Fe6AlSnC2 (Fm-3m)

Fe6AlSnC2 was derived from Ti3AlC (Pm-3m) by replacing 50% of the Al by Sn in an ordered pattern, then replacing Ti by Fe.

How was it computed?
r2SCAN: meta-GGA DFT (our DFT code), gave the structure
HSE06: hybrid DFT (our DFT code), at the r2SCAN geometry
PBEsol: plane-wave DFT (our DFT code), relaxed for itself

Computing times, on virtual CPUs of a shared AMD EPYC server
Method | k-points | One run
r2SCAN (our DFT code) | 7×7×7 | 73 s on 1 CPU
r2SCAN (VASP) | 7×7×7 | not given
PBEsol (our DFT code) | 7×7×7 | 47 s on 1 CPU
r2SCAN+rVV10 (VASP) | 7×7×7 | not given
HSE06 (our DFT code) | 7×7×7 | 2.8 min on 12 CPUs
HISS (our DFT code) | 7×7×7 | 3.1 min on 12 CPUs
PBEsol+DMFT (w2dynamics) | 12×12×12 | not given
One run is the wall time to compute the 10-atom cell from scratch, at fixed geometry with those k-points, plus any analysis of its bands, orbitals and charges, which differs between methods. DMFT's k-points and times are for primitive cells, which can have fewer atoms, and one run covers its bands and all the iterations of its loop.

r2SCAN tends to overstate a metal's moments. The formation energy's elemental references include diamond-cubic C. HSE06 tends to make a metal's bands too wide and its moments too large, so a GGA is often nearer to measurement. The density of states is a broadened average over interpolated bands, and can be 20% or more from the value at the Fermi level itself. The spins were started parallel, and another order may lie lower.

Where are the atoms?
The crystal is cubic, Fm-3m (No. 225), with a = 7.685 Å. Its sites are C 8c (1/4, 1/4, 1/4); Sn 4a (0, 0, 0); Al 4b (0, 0, 1/2); Fe 24d (0, 1/4, 1/4).

What does the calculation predict?
Property | Method and value
Formation energy (eV/atom) | r2SCAN gives 0.096, PBEsol gives −0.152
Spin moment per atom (μB) | r2SCAN gives 1.14, HSE06 gives 1.29, PBEsol gives 0.11
Volume per atom (Å³) | r2SCAN gives 11.35, PBEsol gives 10.44
Bulk modulus (GPa) | PBEsol gives 261
Density of states at E_F (states/eV per atom) | r2SCAN gives 0.70, HSE06 gives 0.25, PBEsol gives 1.13
Shear modulus (GPa) | PBEsol gives 152

It has no band gap in r2SCAN, and the states at the Fermi level are mainly Fe d. It has none in HSE06 or HISS either. The machine-learned potential MACE-MPA-0 disagrees on the shear modulus, giving 109 GPa. Dynamical mean-field theory (PBEsol+DMFT in w2dynamics; U = 6.6 eV and J = 0.82 eV on Fe d) describes the paramagnet at 600 K. Such results depend on U and J. The paramagnet is a Fermi liquid. It has a mass enhancement of 2.3 and unscreened d moments of up to 0.9 μB.

What is known of its stability?
At 0 K, PBEsol finds no imaginary vibration at the zone centre. In r2SCAN it is unstable against its elements.